Relaxed structures: Ru7B3

Biaxial strain was applied to Ru7B3 in the (10-10) plane. Positive strain is tensile. The atoms and the rest of the lattice relaxed, so that the only stress is the imposed one.

Ru7B3 (P63mc), -2% biaxial strain in the (10-10) plane, relaxed in r2SCAN (VASP):
{"group": "Cmc2_1", "cell": {"a": 7.319, "b": 13.202, "c": 4.616}, "sites": [["B", "4a", 0, 0.1902, 0.1643], ["B", "8b", 0.2163, 0.4056, 0.1728], ["Ru", "4a", 0, 0.121, 0.7543], ["Ru", "4a", 0, 0.335, 0.9278], ["Ru", "4a", 0, 0.4584, 0.4334], ["Ru", "8b", 0.1833, 0.0602, 0.2517], ["Ru", "8b", 0.1854, 0.2718, 0.4297]]}

Ru7B3 (P63mc), -2% biaxial strain in the (10-10) plane, relaxed in PBEsol (VASP):
{"group": "Cmc2_1", "cell": {"a": 7.275, "b": 13.131, "c": 4.594}, "sites": [["B", "4a", 0, 0.1904, 0.1641], ["B", "8b", 0.216, 0.4058, 0.1725], ["Ru", "4a", 0, 0.1215, 0.7515], ["Ru", "4a", 0, 0.3349, 0.9265], ["Ru", "4a", 0, 0.4585, 0.4367], ["Ru", "8b", 0.1835, 0.0604, 0.2493], ["Ru", "8b", 0.1854, 0.2722, 0.4329]]}

Ru7B3 (P63mc), -1% biaxial strain in the (10-10) plane, relaxed in r2SCAN (VASP):
{"group": "Cmc2_1", "cell": {"a": 7.394, "b": 13.063, "c": 4.663}, "sites": [["B", "4a", 0, 0.1899, 0.1655], ["B", "8b", 0.2159, 0.4053, 0.1698], ["Ru", "4a", 0, 0.1211, 0.7559], ["Ru", "4a", 0, 0.3341, 0.9277], ["Ru", "4a", 0, 0.4575, 0.4316], ["Ru", "8b", 0.1826, 0.0604, 0.2545], ["Ru", "8b", 0.1852, 0.2716, 0.4294]]}

Ru7B3 (P63mc), -1% biaxial strain in the (10-10) plane, relaxed in PBEsol (VASP):
{"group": "Cmc2_1", "cell": {"a": 7.349, "b": 12.989, "c": 4.641}, "sites": [["B", "4a", 0, 0.19, 0.1651], ["B", "8b", 0.2157, 0.4054, 0.1694], ["Ru", "4a", 0, 0.1214, 0.7532], ["Ru", "4a", 0, 0.334, 0.9262], ["Ru", "4a", 0, 0.4576, 0.4351], ["Ru", "8b", 0.183, 0.0606, 0.252], ["Ru", "8b", 0.1851, 0.2718, 0.4328]]}

Ru7B3 (P63mc), +1% biaxial strain in the (10-10) plane, relaxed in r2SCAN (VASP):
{"group": "Cmc2_1", "cell": {"a": 7.543, "b": 12.818, "c": 4.758}, "sites": [["B", "4a", 0, 0.1895, 0.3314], ["B", "8b", 0.215, 0.4052, 0.3357], ["Ru", "4a", 0, 0.1218, 0.7424], ["Ru", "4a", 0, 0.3327, 0.5722], ["Ru", "4a", 0, 0.4564, 0.0728], ["Ru", "8b", 0.1813, 0.0609, 0.2404], ["Ru", "8b", 0.1857, 0.2716, 0.0704]]}

Ru7B3 (P63mc), +1% biaxial strain in the (10-10) plane, relaxed in PBEsol (VASP):
{"group": "Cmc2_1", "cell": {"a": 7.498, "b": 12.737, "c": 4.735}, "sites": [["B", "4a", 0, 0.1896, 0.3319], ["B", "8b", 0.2149, 0.4049, 0.3362], ["Ru", "4a", 0, 0.122, 0.7448], ["Ru", "4a", 0, 0.3328, 0.5745], ["Ru", "4a", 0, 0.4561, 0.069], ["Ru", "8b", 0.1819, 0.0611, 0.2433], ["Ru", "8b", 0.1856, 0.2715, 0.0663]]}

Ru7B3 (P63mc), +2% biaxial strain in the (10-10) plane, relaxed in r2SCAN (VASP):
{"group": "Cmc2_1", "cell": {"a": 7.618, "b": 12.706, "c": 4.805}, "sites": [["B", "4a", 0, 0.1894, 0.1705], ["B", "8b", 0.2143, 0.4054, 0.1618], ["Ru", "4a", 0, 0.1224, 0.7568], ["Ru", "4a", 0, 0.3321, 0.9278], ["Ru", "4a", 0, 0.456, 0.4247], ["Ru", "8b", 0.1804, 0.0613, 0.2625], ["Ru", "8b", 0.1864, 0.2718, 0.4299]]}

Ru7B3 (P63mc), +2% biaxial strain in the (10-10) plane, relaxed in PBEsol (VASP):
{"group": "Cmc2_1", "cell": {"a": 7.572, "b": 12.622, "c": 4.782}, "sites": [["B", "4a", 0, 0.1895, 0.3302], ["B", "8b", 0.2142, 0.4049, 0.3388], ["Ru", "4a", 0, 0.1225, 0.745], ["Ru", "4a", 0, 0.3323, 0.575], ["Ru", "4a", 0, 0.4556, 0.0713], ["Ru", "8b", 0.1813, 0.0613, 0.2408], ["Ru", "8b", 0.1863, 0.2714, 0.0656]]}

Ru7B3 (P63mc), +2% biaxial strain in the (10-10) plane, other dimensions held, relaxed in r2SCAN (VASP):
{"group": "Cmc2_1", "cell": {"a": 7.618, "b": 12.935, "c": 4.805}, "sites": [["B", "4a", 0, 0.1894, 0.1693], ["B", "8b", 0.2151, 0.4054, 0.1645], ["Ru", "4a", 0, 0.1217, 0.7594], ["Ru", "4a", 0, 0.3325, 0.9294], ["Ru", "4a", 0, 0.4564, 0.4234], ["Ru", "8b", 0.1807, 0.0609, 0.2623], ["Ru", "8b", 0.1859, 0.2717, 0.4264]]}

Ru7B3 (P63mc), +2% biaxial strain in the (10-10) plane, other dimensions held, relaxed in PBEsol (VASP):
{"group": "Cmc2_1", "cell": {"a": 7.572, "b": 12.858, "c": 4.782}, "sites": [["B", "4a", 0, 0.1895, 0.3316], ["B", "8b", 0.215, 0.4051, 0.3361], ["Ru", "4a", 0, 0.122, 0.743], ["Ru", "4a", 0, 0.3327, 0.5727], ["Ru", "4a", 0, 0.4562, 0.072], ["Ru", "8b", 0.1816, 0.0611, 0.2408], ["Ru", "8b", 0.1856, 0.2716, 0.0694]]}
